Mg2Zn2CdS2Te3 (Cm)

This crystal was built from Cd5S2Te3 (Imm2; itself made from CdTe by substitution) by replacing 40% of the Cd by Zn in an ordered pattern, then replacing Zn by Mg, then replacing 66.7% of the Cd by Zn in an ordered pattern.

How was it computed?
The geometry is from r2SCAN (our DFT code, 500 eV cutoff) under symmetry constraints. Single-point runs followed with G0W0@HSE06 (VASP).

Computing times, on virtual CPUs of a shared AMD EPYC server
Method | k-points | One run
r2SCAN (our DFT code) | 6×6×6 | 3.1 min on 1 CPU
HSE06 (our DFT code) | 4×4×4 | 1.7 min on 4 CPUs
G0W0@HSE06 (VASP) | 2×2×2 | not given
evGW0@r2SCAN (VASP) | 2×2×2 | not given
One run is the wall time to compute the 10-atom cell from scratch, at fixed geometry with those k-points, plus any analysis of its bands, orbitals and charges, which differs between methods.

The G0W0@HSE06 gap is rough, as its basis and k-mesh aren't fully converged. Spin-orbit coupling is left out of the properties listed below, though the crystal holds Te. The formation energy's elemental references include the S8 molecule.

Where are the atoms?
{"space_group": "Cm (No. 8)", "abc_angstrom": [22.326, 4.261, 6.017], "angles": [90, 105.2, 90], "sites": [["S", "2a", 0.2096, 0, 0.4349], ["S", "2a", 0.7956, 0, 0.0651], ["Mg", "2a", 0.8883, 0, 0.9193], ["Mg", "2a", 0.1113, 0, 0.1352], ["Zn", "2a", 0.2938, 0, 0.2682], ["Zn", "2a", 0.4974, 0, 0.5139], ["Cd", "2a", 0.7103, 0, 0.6807], ["Te", "2a", 0.3916, 0, 0.6309], ["Te", "2a", 0.6025, 0, 0.8411], ["Te", "2a", 0.9997, 0, 0.2608]]}

What does the calculation predict?
Band gap (eV): r2SCAN gives 1.48, G0W0@HSE06 gives 2.48
Formation energy (eV/atom): r2SCAN gives −0.878
Volume per atom (Å³): r2SCAN gives 27.62
Mean static permittivity: r2SCAN gives 9.1

In r2SCAN the gap is nearly direct; the valence edge is mainly Te p. The self-consistent evGW0@r2SCAN in the program VASP gives a band gap of 2.41 eV. LDA in the program VASP disagrees on the band gap, giving 0.80 eV.

What is known of its stability?
At 0 K, r2SCAN finds no imaginary vibration at the zone centre.